Relaxed structures: RuAs

A uniaxial stress strained RuAs along [001]. Positive strain is tensile. The atoms and the rest of the lattice relaxed, so that the only stress is the imposed one.

RuAs (Pnma), -1% uniaxial strain along [001], relaxed in r2SCAN (VASP):
{"group": "Pnma", "cell": {"a": 5.697, "b": 3.401, "c": 6.272}, "sites": [["As", "4c", 0.1954, 0.25, 0.4283], ["Ru", "4c", 0.0009, 0.25, 0.7956]]}

RuAs (Pnma), -1% uniaxial strain along [001], relaxed in PBEsol (VASP):
{"group": "Pnma", "cell": {"a": 5.691, "b": 3.337, "c": 6.275}, "sites": [["As", "4c", 0.1949, 0.25, 0.4306], ["Ru", "4c", 0.0046, 0.25, 0.7977]]}

RuAs (Pnma), -2% uniaxial strain along [001], relaxed in r2SCAN (VASP):
{"group": "Pnma", "cell": {"a": 5.692, "b": 3.438, "c": 6.208}, "sites": [["As", "4c", 0.1945, 0.25, 0.4265], ["Ru", "4c", 0.0022, 0.25, 0.7961]]}

RuAs (Pnma), -2% uniaxial strain along [001], relaxed in PBEsol (VASP):
{"group": "Pnma", "cell": {"a": 5.686, "b": 3.371, "c": 6.212}, "sites": [["As", "4c", 0.1943, 0.25, 0.429], ["Ru", "4c", 0.0062, 0.25, 0.7982]]}

RuAs (Pnma), -3% uniaxial strain along [001], relaxed in r2SCAN (VASP):
{"group": "Pnma", "cell": {"a": 5.651, "b": 3.509, "c": 6.145}, "sites": [["As", "4c", 0.1933, 0.25, 0.4224], ["Ru", "4c", 0.0005, 0.25, 0.7968]]}

RuAs (Pnma), -3% uniaxial strain along [001], relaxed in PBEsol (VASP):
{"group": "Pnma", "cell": {"a": 5.672, "b": 3.415, "c": 6.149}, "sites": [["As", "4c", 0.1934, 0.25, 0.4266], ["Ru", "4c", 0.0072, 0.25, 0.7989]]}

RuAs (Pnma), -3% uniaxial strain along [001], other dimensions held, relaxed in r2SCAN (VASP):
{"group": "Pnma", "cell": {"a": 5.7, "b": 3.371, "c": 6.145}, "sites": [["As", "4c", 0.1938, 0.25, 0.4284], ["Ru", "4c", 0.0052, 0.25, 0.7973]]}

RuAs (Pnma), -3% uniaxial strain along [001], other dimensions held, relaxed in PBEsol (VASP):
{"group": "Pnma", "cell": {"a": 5.692, "b": 3.307, "c": 6.149}, "sites": [["As", "4c", 0.1934, 0.25, 0.4306], ["Ru", "4c", 0.0077, 0.25, 0.7991]]}
